Relaxed structures: MgCdZnS3

In MgCdZnS3, every Mg atom was replaced by Be or Ca. Each began in the structure of MgCdZnS3, and the atoms and the lattice relaxed within its symmetry.

MgCdZnS3 (P3m1), relaxed in PBE (VASP):
{"group": "P3m1", "cell": {"a": 4.02, "c": 9.882}, "sites": [["Cd", "1c", "2/3", "1/3", 0.6669], ["Mg", "1a", 0, 0, 0.3265], ["S", "1a", 0, 0, 0.0769], ["S", "1b", "1/3", "2/3", 0.7669], ["S", "1c", "2/3", "1/3", 0.4081], ["Zn", "1b", "1/3", "2/3", 0.0047]]}

MgCdZnS3 (P3m1), relaxed in PBEsol+D3 (SIESTA):
{"group": "P3m1", "cell": {"a": 3.953, "c": 9.716}, "sites": [["Cd", "1c", "2/3", "1/3", 0.6682], ["Mg", "1a", 0, 0, 0.3264], ["S", "1a", 0, 0, 0.0748], ["S", "1b", "1/3", "2/3", 0.766], ["S", "1c", "2/3", "1/3", 0.4106], ["Zn", "1b", "1/3", "2/3", 0.004]]}

CaCdZnS3 (P3m1), relaxed in PBEsol+D3 (SIESTA):
{"group": "P3m1", "cell": {"a": 4.05, "c": 10.192}, "sites": [["Ca", "1a", 0, 0, 0.3236], ["Cd", "1c", "2/3", "1/3", 0.6801], ["S", "1a", 0, 0, 0.0571], ["S", "1b", "1/3", "2/3", 0.7642], ["S", "1c", "2/3", "1/3", 0.4344], ["Zn", "1b", "1/3", "2/3", 0.9907]]}
